Tetragonal CoCu3Al from first principles

The starting structure is that of Cu (Fm-3m), with 1/5 of the Cu replaced by Co and 1/5 of the Cu replaced by Al in one ordered arrangement.

Quantum ESPRESSO relaxed the cell in PBEsol, with GBRV 1.5 ultrasoft PBEsol pseudopotentials, cutoffs of 45 Ry for the orbitals and 360 Ry for the density, and Gaussian smearing of 0.1 eV. That geometry also served for the hybrid HSE06 (our DFT code). A copy was also relaxed with the machine-learned potential SevenNet-0.

Computing times, on virtual CPUs of a shared AMD EPYC server
Method | k-points | One run
PBEsol (Quantum ESPRESSO) | 14×14×14 | not given
r2SCAN (our DFT code) | 14×14×14 | 46 s on 6 CPUs
HSE06 (our DFT code) | 13×13×13 | 4.4 min on 16 CPUs
HISS (our DFT code) | 13×13×13 | 1.9 min on 16 CPUs
SevenNet-0 | n/a | under 1 s on 1 CPU
PBEsol+DMFT (w2dynamics) | 14×14×14 | not given
One run is the wall time to compute the 5-atom cell from scratch, at fixed geometry with those k-points, plus any analysis of its bands, orbitals and charges, which differs between methods. DMFT's k-points and times are for primitive cells, which can have fewer atoms, and one run covers its bands and all the iterations of its loop.

HSE06 tends to make a metal's bands too wide and its moments too large, so a GGA is often nearer to measurement. The density of states is a broadened average over interpolated bands, and can be 20% or more from the value at the Fermi level itself. The spins were started parallel, and another order may lie lower.

data_CoCu3Al
_symmetry_space_group_name_H-M 'I4mm'
_symmetry_Int_Tables_number 107
_cell_length_a 2.662
_cell_length_b 2.662
_cell_length_c 16.556
_cell_angle_alpha 90
_cell_angle_beta 90
_cell_angle_gamma 90
loop_
_atom_site_label
_atom_site_fract_x
_atom_site_fract_y
_atom_site_fract_z
Al1 0 0 0.8002
Co1 0 0 0.0022
Cu1 0 0 0.4031
Cu2 0 0 0.197
Cu3 0 0 0.5974

Formation energy (eV/atom): PBEsol gives 0.022, SevenNet-0 gives −0.030
Spin moment per atom (μB): PBEsol gives 0.32, HSE06 gives 0.42
Volume per atom (Å³): PBEsol gives 11.73, SevenNet-0 gives 12.10
Bulk modulus (GPa): SevenNet-0 gives 148
Density of states at E_F (states/eV per atom): PBEsol gives 0.73, HSE06 gives 0.26

It has no band gap in PBEsol, and the states at the Fermi level are mainly Co d. It has none in HSE06 or HISS either. PBEsol in our DFT code has no result, as it relaxes the parent to another structure. The force field EAM has no result, as it relaxes the parent to another structure. Dynamical mean-field theory (PBEsol+DMFT in w2dynamics; U = 7.3 eV and J = 0.88 eV on Co d) describes the paramagnet at 600 K. Such results depend on U and J. The paramagnet is a metal whose quasiparticles are damped, so its mass enhancement is rough. It has a mass enhancement of 3.9 and unscreened d moments of up to 1.2 μB.

At 0 K, SevenNet-0 finds no imaginary vibration in a supercell of 80 atoms. In PBEsol it is unstable against its elements.